Relaxed structures: ZnAu2F8

In ZnAu2F8, one Zn atom in 4 was replaced by B, Cd or Hg. All runs used one cell of 44 atoms, in which the atoms and the lattice relaxed.

ZnAu2F8 (P21/c), relaxed in HSE06 (our DFT code):
{"group": "P2_1/c", "cell": {"a": 5.565, "b": 5.881, "c": 11.039, "beta": 109.77}, "sites": [["Au", "4e", 0.3651, 0.7351, 0.8248], ["F", "4e", 0.0737, 0.6395, 0.6811], ["F", "4e", 0.1585, 0.737, 0.9367], ["F", "4e", 0.3372, 0.1744, 0.0336], ["F", "4e", 0.4348, 0.2298, 0.7833], ["Zn", "2a", 0, 0, 0]]}

ZnAu2F8 (P21/c), relaxed in N12 (VASP):
{"group": "P2_1/c", "cell": {"a": 5.535, "b": 5.695, "c": 10.959, "beta": 109.6}, "sites": [["Au", "4e", 0.3661, 0.7293, 0.8263], ["F", "4e", 0.071, 0.6337, 0.6813], ["F", "4e", 0.1599, 0.7284, 0.9404], ["F", "4e", 0.3326, 0.1797, 0.031], ["F", "4e", 0.4331, 0.2252, 0.7842], ["Zn", "2a", 0, 0, 0]]}

ZnAu2F8 (P21/c), relaxed in r2SCAN+D4 (our DFT code):
{"group": "P2_1/c", "cell": {"a": 5.496, "b": 5.445, "c": 10.697, "beta": 109.75}, "sites": [["Au", "4e", 0.3675, 0.1988, 0.3393], ["F", "4e", 0.0662, 0.0904, 0.1938], ["F", "4e", 0.1663, 0.1987, 0.4601], ["F", "4e", 0.3284, 0.6921, 0.517], ["F", "4e", 0.4356, 0.6928, 0.2769], ["Zn", "2a", 0, 0, 0]]}

ZnAu2F8 (P21/c), relaxed in AM05 (SIESTA):
{"group": "P2_1/c", "cell": {"a": 5.534, "b": 5.528, "c": 11.068, "beta": 110.11}, "sites": [["Au", "4e", 0.3557, 0.2246, 0.3291], ["F", "4e", 0.0508, 0.1293, 0.1833], ["F", "4e", 0.1519, 0.2054, 0.4453], ["F", "4e", 0.338, 0.685, 0.5249], ["F", "4e", 0.4454, 0.7304, 0.2835], ["Zn", "2a", 0, 0, 0]]}

Cd substituting for Zn in ZnAu2F8 (P21/c), 1 in 4, relaxed in HSE06 (our DFT code):
{"group": "P-1", "cell": {"a": 8.122, "b": 8.14, "c": 10.641, "alpha": 96.33, "beta": 96.81, "gamma": 92.13}, "sites": [["Au", "2i", 0.0982, 0.3623, 0.8237], ["Au", "2i", 0.1244, 0.9002, 0.6737], ["Au", "2i", 0.3584, 0.5851, 0.3224], ["Au", "2i", 0.4002, 0.131, 0.1659], ["Cd", "1f", 0.5, 0, 0.5], ["F", "2i", 0.0102, 0.8783, 0.8207], ["F", "2i", 0.0307, 0.2619, 0.4319], ["F", "2i", 0.0578, 0.7836, 0.2835], ["F", "2i", 0.0619, 0.2387, 0.9637], ["F", "2i", 0.1263, 0.4824, 0.6803], ["F", "2i", 0.2045, 0.4366, 0.2151], ["F", "2i", 0.2356, 0.5597, 0.4642], ["F", "2i", 0.2375, 0.9294, 0.5285], ["F", "2i", 0.245, 0.9806, 0.0496], ["F", "2i", 0.2568, 0.5157, 0.9352], ["F", "2i", 0.2773, 0.0578, 0.7729], ["F", "2i", 0.3625, 0.0045, 0.3027], ["F", "2i", 0.4433, 0.2593, 0.03], ["F", "2i", 0.4479, 0.7277, 0.7188], ["F", "2i", 0.4799, 0.6108, 0.1801], ["F", "2i", 0.4803, 0.2658, 0.5674], ["Zn", "1a", 0, 0, 0], ["Zn", "1e", 0.5, 0.5, 0], ["Zn", "1g", 0, 0.5, 0.5]]}

Cd substituting for Zn in ZnAu2F8 (P21/c), 1 in 4, relaxed in PBEsol (our DFT code):
{"group": "P-1", "cell": {"a": 7.932, "b": 7.935, "c": 10.555, "alpha": 96.89, "beta": 96.3, "gamma": 90.49}, "sites": [["Au", "2i", 0.0991, 0.8797, 0.329], ["Au", "2i", 0.125, 0.3992, 0.1654], ["Au", "2i", 0.3677, 0.0991, 0.8257], ["Au", "2i", 0.4146, 0.6363, 0.6758], ["Cd", "1g", 0, 0.5, 0.5], ["F", "2i", 0.0061, 0.644, 0.6977], ["F", "2i", 0.0307, 0.7511, 0.9555], ["F", "2i", 0.0567, 0.2801, 0.7722], ["F", "2i", 0.0679, 0.7689, 0.4782], ["F", "2i", 0.1252, 0.9945, 0.1794], ["F", "2i", 0.2166, 0.9454, 0.7147], ["F", "2i", 0.2434, 0.0608, 0.9686], ["F", "2i", 0.255, 0.4454, 0.0273], ["F", "2i", 0.2575, 0.0428, 0.4364], ["F", "2i", 0.2699, 0.5481, 0.286], ["F", "2i", 0.271, 0.4676, 0.5626], ["F", "2i", 0.3855, 0.5112, 0.8192], ["F", "2i", 0.4391, 0.2045, 0.2136], ["F", "2i", 0.4403, 0.7601, 0.5311], ["F", "2i", 0.472, 0.7472, 0.0593], ["F", "2i", 0.4906, 0.1313, 0.6808], ["Zn", "1a", 0, 0, 0], ["Zn", "1e", 0.5, 0.5, 0], ["Zn", "1f", 0.5, 0, 0.5]]}

Cd substituting for Zn in ZnAu2F8 (P21/c), 1 in 4, relaxed in r2SCAN (our DFT code):
{"group": "P-1", "cell": {"a": 7.831, "b": 7.841, "c": 10.399, "alpha": 82.84, "beta": 83.46, "gamma": 89.28}, "sites": [["Au", "2i", 0.0897, 0.8927, 0.6619], ["Au", "2i", 0.1102, 0.4071, 0.8428], ["Au", "2i", 0.3818, 0.0908, 0.1649], ["Au", "2i", 0.4244, 0.6227, 0.3328], ["Cd", "1g", 0, 0.5, 0.5], ["F", "2i", 0.0298, 0.6302, 0.2926], ["F", "2i", 0.0398, 0.7471, 0.0312], ["F", "2i", 0.0656, 0.7748, 0.5124], ["F", "2i", 0.0697, 0.2654, 0.2352], ["F", "2i", 0.1097, 0.0128, 0.8124], ["F", "2i", 0.2337, 0.9346, 0.2796], ["F", "2i", 0.2489, 0.0579, 0.023], ["F", "2i", 0.2507, 0.5578, 0.7167], ["F", "2i", 0.2508, 0.446, 0.9793], ["F", "2i", 0.2522, 0.0533, 0.552], ["F", "2i", 0.2768, 0.4568, 0.4492], ["F", "2i", 0.4034, 0.4902, 0.1895], ["F", "2i", 0.4254, 0.2206, 0.7802], ["F", "2i", 0.4397, 0.7562, 0.4764], ["F", "2i", 0.4614, 0.7523, 0.9545], ["F", "2i", 0.4899, 0.8811, 0.6896], ["Zn", "1a", 0, 0, 0], ["Zn", "1e", 0.5, 0.5, 0], ["Zn", "1f", 0.5, 0, 0.5]]}

Cd substituting for Zn in ZnAu2F8 (P21/c), 1 in 4, relaxed in N12 (VASP):
{"group": "P-1", "cell": {"a": 7.976, "b": 7.982, "c": 10.579, "alpha": 96.5, "beta": 97.01, "gamma": 90.68}, "sites": [["Au", "2i", 0.0959, 0.3657, 0.8253], ["Au", "2i", 0.121, 0.9032, 0.672], ["Au", "2i", 0.3618, 0.5821, 0.3239], ["Au", "2i", 0.4026, 0.127, 0.1645], ["Cd", "1f", 0.5, 0, 0.5], ["F", "2i", 0.0062, 0.8802, 0.8207], ["F", "2i", 0.0366, 0.2587, 0.4354], ["F", "2i", 0.0582, 0.2403, 0.9663], ["F", "2i", 0.0608, 0.782, 0.2846], ["F", "2i", 0.1253, 0.4871, 0.6805], ["F", "2i", 0.2058, 0.4333, 0.2142], ["F", "2i", 0.2341, 0.9335, 0.525], ["F", "2i", 0.237, 0.5571, 0.4668], ["F", "2i", 0.2479, 0.9753, 0.0454], ["F", "2i", 0.2539, 0.5212, 0.9392], ["F", "2i", 0.2768, 0.0615, 0.773], ["F", "2i", 0.3631, 0.9974, 0.3015], ["F", "2i", 0.4455, 0.7306, 0.7166], ["F", "2i", 0.4469, 0.2579, 0.0281], ["F", "2i", 0.474, 0.27, 0.5636], ["F", "2i", 0.4853, 0.6086, 0.1805], ["Zn", "1a", 0, 0, 0], ["Zn", "1e", 0.5, 0.5, 0], ["Zn", "1g", 0, 0.5, 0.5]]}

Cd substituting for Zn in ZnAu2F8 (P21/c), 1 in 4, relaxed in AM05 (SIESTA):
{"group": "P-1", "cell": {"a": 7.848, "b": 7.883, "c": 10.616, "alpha": 83.5, "beta": 84.24, "gamma": 89.5}, "sites": [["Au", "2i", 0.0996, 0.8854, 0.6696], ["Au", "2i", 0.1166, 0.3962, 0.8347], ["Au", "2i", 0.3763, 0.1017, 0.1724], ["Au", "2i", 0.4134, 0.6294, 0.325], ["Cd", "1g", 0, 0.5, 0.5], ["F", "2i", 0.0213, 0.6482, 0.3014], ["F", "2i", 0.0416, 0.7483, 0.0416], ["F", "2i", 0.0543, 0.2775, 0.2289], ["F", "2i", 0.0672, 0.7739, 0.5186], ["F", "2i", 0.1281, 0.0028, 0.8202], ["F", "2i", 0.2236, 0.9508, 0.2854], ["F", "2i", 0.2487, 0.0627, 0.0284], ["F", "2i", 0.2512, 0.4424, 0.9734], ["F", "2i", 0.2539, 0.0533, 0.5617], ["F", "2i", 0.2616, 0.5413, 0.7105], ["F", "2i", 0.2745, 0.4566, 0.439], ["F", "2i", 0.3828, 0.4992, 0.1817], ["F", "2i", 0.4378, 0.7563, 0.471], ["F", "2i", 0.4418, 0.2101, 0.7864], ["F", "2i", 0.4591, 0.7505, 0.9443], ["F", "2i", 0.496, 0.8641, 0.6824], ["Zn", "1a", 0, 0, 0], ["Zn", "1e", 0.5, 0.5, 0], ["Zn", "1f", 0.5, 0, 0.5]]}

Hg substituting for Zn in ZnAu2F8 (P21/c), 1 in 4, relaxed in HSE06 (our DFT code):
{"group": "P-1", "cell": {"a": 8.108, "b": 8.155, "c": 10.656, "alpha": 96.56, "beta": 96.03, "gamma": 91.7}, "sites": [["Au", "2i", 0.0997, 0.8798, 0.3283], ["Au", "2i", 0.1257, 0.3973, 0.1639], ["Au", "2i", 0.3641, 0.0997, 0.8241], ["Au", "2i", 0.4171, 0.6435, 0.6786], ["F", "2i", 0.0064, 0.6458, 0.7035], ["F", "2i", 0.0203, 0.7551, 0.9554], ["F", "2i", 0.058, 0.2739, 0.767], ["F", "2i", 0.0723, 0.7723, 0.4762], ["F", "2i", 0.1202, 0.9902, 0.179], ["F", "2i", 0.2201, 0.9442, 0.7177], ["F", "2i", 0.2401, 0.062, 0.964], ["F", "2i", 0.2586, 0.4453, 0.0311], ["F", "2i", 0.2622, 0.5455, 0.2833], ["F", "2i", 0.2623, 0.0345, 0.4307], ["F", "2i", 0.2721, 0.4811, 0.5685], ["F", "2i", 0.3915, 0.5214, 0.8205], ["F", "2i", 0.437, 0.203, 0.2144], ["F", "2i", 0.441, 0.7662, 0.5367], ["F", "2i", 0.4839, 0.1283, 0.6802], ["F", "2i", 0.4842, 0.7422, 0.0653], ["Hg", "1g", 0, 0.5, 0.5], ["Zn", "1a", 0, 0, 0], ["Zn", "1e", 0.5, 0.5, 0], ["Zn", "1f", 0.5, 0, 0.5]]}

Hg substituting for Zn in ZnAu2F8 (P21/c), 1 in 4, relaxed in PBEsol (our DFT code):
{"group": "P-1", "cell": {"a": 7.901, "b": 7.976, "c": 10.572, "alpha": 96.62, "beta": 95.85, "gamma": 90.12}, "sites": [["Au", "2i", 0.0991, 0.8831, 0.3309], ["Au", "2i", 0.1195, 0.3954, 0.1646], ["Au", "2i", 0.369, 0.1012, 0.8256], ["Au", "2i", 0.4167, 0.6389, 0.6776], ["F", "2i", 0.0182, 0.654, 0.7036], ["F", "2i", 0.0308, 0.7514, 0.96], ["F", "2i", 0.0567, 0.2779, 0.7654], ["F", "2i", 0.0697, 0.7793, 0.4833], ["F", "2i", 0.1239, 0.9931, 0.1786], ["F", "2i", 0.2199, 0.9483, 0.7155], ["F", "2i", 0.2446, 0.0608, 0.9687], ["F", "2i", 0.2548, 0.4474, 0.0301], ["F", "2i", 0.2584, 0.0459, 0.4342], ["F", "2i", 0.2587, 0.5394, 0.2902], ["F", "2i", 0.2781, 0.4691, 0.5648], ["F", "2i", 0.3872, 0.5133, 0.8205], ["F", "2i", 0.4397, 0.2023, 0.2124], ["F", "2i", 0.4411, 0.7624, 0.5326], ["F", "2i", 0.4723, 0.7459, 0.0603], ["F", "2i", 0.4915, 0.1343, 0.68], ["Hg", "1g", 0, 0.5, 0.5], ["Zn", "1a", 0, 0, 0], ["Zn", "1e", 0.5, 0.5, 0], ["Zn", "1f", 0.5, 0, 0.5]]}

Hg substituting for Zn in ZnAu2F8 (P21/c), 1 in 4, relaxed in r2SCAN (our DFT code):
{"group": "P-1", "cell": {"a": 7.808, "b": 7.874, "c": 10.423, "alpha": 83.11, "beta": 84.0, "gamma": 89.01}, "sites": [["Au", "2i", 0.0903, 0.8956, 0.6604], ["Au", "2i", 0.1048, 0.403, 0.8431], ["Au", "2i", 0.383, 0.0934, 0.1651], ["Au", "2i", 0.4265, 0.6252, 0.3309], ["F", "2i", 0.0394, 0.7472, 0.0271], ["F", "2i", 0.0428, 0.6401, 0.2866], ["F", "2i", 0.0684, 0.7851, 0.5073], ["F", "2i", 0.0691, 0.2642, 0.2422], ["F", "2i", 0.1085, 0.011, 0.8137], ["F", "2i", 0.2365, 0.9388, 0.2792], ["F", "2i", 0.2395, 0.5479, 0.7115], ["F", "2i", 0.2497, 0.0577, 0.0231], ["F", "2i", 0.2511, 0.4474, 0.9757], ["F", "2i", 0.2534, 0.0567, 0.5551], ["F", "2i", 0.2835, 0.4576, 0.4461], ["F", "2i", 0.4067, 0.4913, 0.1884], ["F", "2i", 0.4257, 0.218, 0.7808], ["F", "2i", 0.4393, 0.7588, 0.4746], ["F", "2i", 0.4616, 0.7516, 0.9538], ["F", "2i", 0.4895, 0.8768, 0.6887], ["Hg", "1g", 0, 0.5, 0.5], ["Zn", "1a", 0, 0, 0], ["Zn", "1e", 0.5, 0.5, 0], ["Zn", "1f", 0.5, 0, 0.5]]}

Hg substituting for Zn in ZnAu2F8 (P21/c), 1 in 4, relaxed in N12 (VASP):
{"group": "P-1", "cell": {"a": 7.953, "b": 8.015, "c": 10.589, "alpha": 96.77, "beta": 96.11, "gamma": 90.32}, "sites": [["Au", "2i", 0.0964, 0.8832, 0.33], ["Au", "2i", 0.1209, 0.3996, 0.1627], ["Au", "2i", 0.3675, 0.0974, 0.8257], ["Au", "2i", 0.4206, 0.6401, 0.6772], ["F", "2i", 0.0154, 0.6453, 0.7052], ["F", "2i", 0.0255, 0.7524, 0.9599], ["F", "2i", 0.0624, 0.273, 0.7669], ["F", "2i", 0.0681, 0.7761, 0.48], ["F", "2i", 0.1179, 0.9945, 0.179], ["F", "2i", 0.2219, 0.9411, 0.7166], ["F", "2i", 0.2417, 0.058, 0.9668], ["F", "2i", 0.2573, 0.4488, 0.0298], ["F", "2i", 0.2576, 0.5476, 0.2863], ["F", "2i", 0.2592, 0.0401, 0.4342], ["F", "2i", 0.2777, 0.4746, 0.5647], ["F", "2i", 0.3945, 0.5156, 0.82], ["F", "2i", 0.4332, 0.2041, 0.2134], ["F", "2i", 0.4435, 0.7651, 0.5341], ["F", "2i", 0.4789, 0.7449, 0.0612], ["F", "2i", 0.4887, 0.1275, 0.6802], ["Hg", "1g", 0, 0.5, 0.5], ["Zn", "1a", 0, 0, 0], ["Zn", "1e", 0.5, 0.5, 0], ["Zn", "1f", 0.5, 0, 0.5]]}

Hg substituting for Zn in ZnAu2F8 (P21/c), 1 in 4, relaxed in r2SCAN+D4 (our DFT code):
{"group": "P-1", "cell": {"a": 7.748, "b": 7.817, "c": 10.359, "alpha": 83.05, "beta": 83.93, "gamma": 88.73}, "sites": [["Au", "2i", 0.0885, 0.8985, 0.6587], ["Au", "2i", 0.1006, 0.4045, 0.8448], ["Au", "2i", 0.3872, 0.092, 0.1629], ["Au", "2i", 0.4286, 0.6213, 0.3329], ["F", "2i", 0.0436, 0.746, 0.0236], ["F", "2i", 0.05, 0.6374, 0.2844], ["F", "2i", 0.0685, 0.7864, 0.505], ["F", "2i", 0.0718, 0.2622, 0.2431], ["F", "2i", 0.1061, 0.0159, 0.8122], ["F", "2i", 0.2358, 0.5493, 0.7114], ["F", "2i", 0.2401, 0.9373, 0.2786], ["F", "2i", 0.2495, 0.4465, 0.9778], ["F", "2i", 0.2517, 0.0577, 0.0208], ["F", "2i", 0.252, 0.0608, 0.5524], ["F", "2i", 0.2852, 0.4525, 0.4487], ["F", "2i", 0.4105, 0.485, 0.1903], ["F", "2i", 0.4229, 0.221, 0.7796], ["F", "2i", 0.4381, 0.7571, 0.4768], ["F", "2i", 0.4566, 0.7531, 0.9576], ["F", "2i", 0.4834, 0.8784, 0.6907], ["Hg", "1g", 0, 0.5, 0.5], ["Zn", "1a", 0, 0, 0], ["Zn", "1e", 0.5, 0.5, 0], ["Zn", "1f", 0.5, 0, 0.5]]}

Hg substituting for Zn in ZnAu2F8 (P21/c), 1 in 4, relaxed in AM05 (SIESTA):
{"group": "P-1", "cell": {"a": 7.838, "b": 7.892, "c": 10.628, "alpha": 83.58, "beta": 84.84, "gamma": 89.36}, "sites": [["Au", "2i", 0.0992, 0.8902, 0.6676], ["Au", "2i", 0.1118, 0.3935, 0.8345], ["Au", "2i", 0.3781, 0.1029, 0.1726], ["Au", "2i", 0.4162, 0.6293, 0.324], ["F", "2i", 0.0333, 0.6571, 0.2961], ["F", "2i", 0.0405, 0.7475, 0.0372], ["F", "2i", 0.0553, 0.2748, 0.236], ["F", "2i", 0.0679, 0.7856, 0.5137], ["F", "2i", 0.1262, 0.0028, 0.821], ["F", "2i", 0.2276, 0.9529, 0.2859], ["F", "2i", 0.2493, 0.0621, 0.0287], ["F", "2i", 0.25, 0.5338, 0.7041], ["F", "2i", 0.2518, 0.4456, 0.9697], ["F", "2i", 0.2557, 0.0581, 0.5637], ["F", "2i", 0.2809, 0.4543, 0.4361], ["F", "2i", 0.3864, 0.4978, 0.1812], ["F", "2i", 0.4369, 0.7569, 0.4702], ["F", "2i", 0.4408, 0.2095, 0.7863], ["F", "2i", 0.459, 0.7507, 0.9447], ["F", "2i", 0.4938, 0.8616, 0.6819], ["Hg", "1g", 0, 0.5, 0.5], ["Zn", "1a", 0, 0, 0], ["Zn", "1e", 0.5, 0.5, 0], ["Zn", "1f", 0.5, 0, 0.5]]}
